Relaxed structures: WRe7

A uniaxial stress strained WRe7 along [100]. Positive strain is tensile. Indices refer to the conventional cell of the ordered crystal (Pmmm). On the cubic axes of the simpler crystal in which Re and W aren't told apart, [100] is of the type <110>. The atoms and the rest of the lattice relaxed, so that the only stress is the imposed one.

WRe7 (Pmmm), -1.5% uniaxial strain along [100], relaxed in PBEsol (VASP):
{"group": "Pmmm", "cell": {"a": 2.712, "b": 5.523, "c": 7.843}, "sites": [["Re", "1a", 0, 0, 0], ["Re", "1c", 0, 0, 0.5], ["Re", "1g", 0, 0.5, 0.5], ["Re", "4v", 0.5, 0.2466, 0.2546], ["W", "1e", 0, 0.5, 0]]}

WRe7 (Pmmm), +1.5% uniaxial strain along [100], relaxed in PBEsol (VASP):
{"group": "Pmmm", "cell": {"a": 2.795, "b": 5.495, "c": 7.744}, "sites": [["Re", "1a", 0, 0, 0], ["Re", "1c", 0, 0, 0.5], ["Re", "1g", 0, 0.5, 0.5], ["Re", "4v", 0.5, 0.2467, 0.2547], ["W", "1e", 0, 0.5, 0]]}

WRe7 (Pmmm), +3% uniaxial strain along [100], relaxed in PBEsol (VASP):
{"group": "Pmmm", "cell": {"a": 2.836, "b": 5.486, "c": 7.691}, "sites": [["Re", "1a", 0, 0, 0], ["Re", "1c", 0, 0, 0.5], ["Re", "1g", 0, 0.5, 0.5], ["Re", "4v", 0.5, 0.2467, 0.2548], ["W", "1e", 0, 0.5, 0]]}

WRe7 (Pmmm), +3% uniaxial strain along [100], other dimensions held, relaxed in PBEsol (VASP):
{"group": "Pmmm", "cell": {"a": 2.836, "b": 5.509, "c": 7.791}, "sites": [["Re", "1a", 0, 0, 0], ["Re", "1c", 0, 0, 0.5], ["Re", "1g", 0, 0.5, 0.5], ["Re", "4v", 0.5, 0.2465, 0.2551], ["W", "1e", 0, 0.5, 0]]}
